Zr6SiP2 (P-62m)

This crystal was derived from Zr6SiSb2 (P-62m) by replacing Sb by P.

Method
The DFT code relaxed the cell in r2SCAN, with the DFT code's soft PAW datasets, plane waves to 500 eV, Gaussian smearing of 0.1 eV. A copy was also relaxed with the hybrid HSE06 and PBEsol.

Computing times, on virtual CPUs of a shared Intel Xeon server
Method | k-points | One run
r2SCAN | 5×5×9 | 1.8 min on 1 CPU
PBEsol | 5×5×9 | 56 s on 1 CPU
r2SCAN+D3(BJ)+SOC | 5×5×9 | 3.6 min on 2 CPUs
HSE06 | 5×5×9 | 2.2 min on 6 CPUs
One run is the wall time to compute the 9-atom cell from scratch, at fixed geometry with those k-points, plus any analysis of its bands, orbitals and charges, which differs between methods.

The formation energy's elemental references include orthorhombic P. HSE06 tends to make a metal's bands too wide and its moments too large, so a GGA is often nearer to measurement. The density of states is a broadened average over interpolated bands, and can be 20% or more from the value at the Fermi level itself.

Properties
Property | Method and value
Formation energy (eV/atom) | r2SCAN gives −1.048, HSE06 gives −1.083, PBEsol gives −1.030
Volume per atom (Å³) | r2SCAN gives 19.06, HSE06 gives 18.83, PBEsol gives 18.50
Bulk modulus (GPa) | r2SCAN gives 140, PBEsol gives 145
Density of states at E_F (states/eV per atom) | r2SCAN gives 0.29, HSE06 gives 0.24, PBEsol gives 0.34

It has no band gap in r2SCAN, and the states at the Fermi level are mainly Zr d. It has none in HSE06 either.

Stability
At 0 K, PBEsol finds no imaginary vibration at the zone centre.

Structure
The crystal is hexagonal (P-62m). Its primitive cell in JSON:
{"lattice_angstrom": [[7.1832, 0.0, 0.0], [-3.5916, 6.2209, 0.0], [0.0, 0.0, 3.8387]], "species": ["Si", "Zr", "Zr", "Zr", "Zr", "Zr", "Zr", "P", "P"], "fractional": [[0.0, 0.0, 0.0], [0.4099, 0.0, 0.0], [0.5901, 0.5901, 0.0], [0.0, 0.4099, 0.0], [0.7445, 0.0, 0.5], [0.2555, 0.2555, 0.5], [0.0, 0.7445, 0.5], [0.3333, 0.6667, 0.5], [0.6667, 0.3333, 0.5]]}